NbWIrAl (F-43m)

NbWIrAl was modelled from NbWRuAl (F-43m; itself made from NbRu2Al by substitution) by replacing Ru by Ir.

Method
The DFT code relaxed the cell in PBEsol, with the DFT code's soft PAW datasets, plane waves to 420 eV, Gaussian smearing of 0.1 eV. A copy was also relaxed with the machine-learned potential PET-MAD-S 1.6.

Computing times, on virtual CPUs of a shared Intel Xeon (Granite Rapids) server
Method | k-points | One run
PBEsol | 11×11×11 | 27 s on 1 CPU
r2SCAN | 11×11×11 | 22 s on 1 CPU
PET-MAD-S 1.6 | n/a | under 1 s on 1 CPU
One run is the wall time to compute the 4-atom cell from scratch, at fixed geometry with those k-points, plus any analysis of its bands, orbitals and charges, which differs between methods.

The plasma energy is the unscreened one, from the bands' slopes on the Fermi surface, which was sampled on a fine grid of its own, and not on the k-mesh. It is not the plasmon's energy, which is shifted by transitions between bands. Among metals that have been measured, Drude fits to optical data mostly come within 10% of such values for simple and noble metals. They are up to about 40% lower for transition metals and their compounds, and lower still for strongly correlated ones. Spin-orbit coupling can matter with Ir and W: in tests on metals with 5d elements, it lowered the plasma energy by 5% typically and 17% at most. The resistivity is only the part that phonons cause in a perfect, ordered crystal, by the Boltzmann equation with harmonic phonons and no thermal expansion. In tests, half of 39 compounds measured 1.2 to 2 times PBEsol's, in part from their defects. A third measured more, carbides often several times as much, and a few somewhat less. Spin-orbit coupling is left out, and can matter with Ir or W: in tests with Ta, W, Re, Ir and Pt, leaving it out put the resistivity 4 to 36% low.

Structure
The crystal is cubic (F-43m). Its primitive cell in POSCAR format:
NbWIrAl
1.0
0 3.1263 3.1263
3.1263 0 3.1263
3.1263 3.1263 0
Al Nb Ir W
1 1 1 1
Direct
0 0 0
0.5 0.5 0.5
0.75 0.75 0.75
0.25 0.25 0.25

Stability
At 0 K, PBEsol finds no imaginary vibration in a supercell of 108 atoms.

Properties
Property | Method and value
Formation energy (eV/atom) | PBEsol gives −0.217, PET-MAD-S 1.6 gives −0.270
Volume per atom (Å³) | PBEsol gives 15.28, PET-MAD-S 1.6 gives 15.65
Resistivity from phonons at 300 K (mean over directions), in μΩ cm | PBEsol gives 30.7
Drude plasma energy (mean over directions), in eV | PBEsol gives 4.18

It has no band gap in PBEsol, and the states at the Fermi level are mainly W d and Ir d.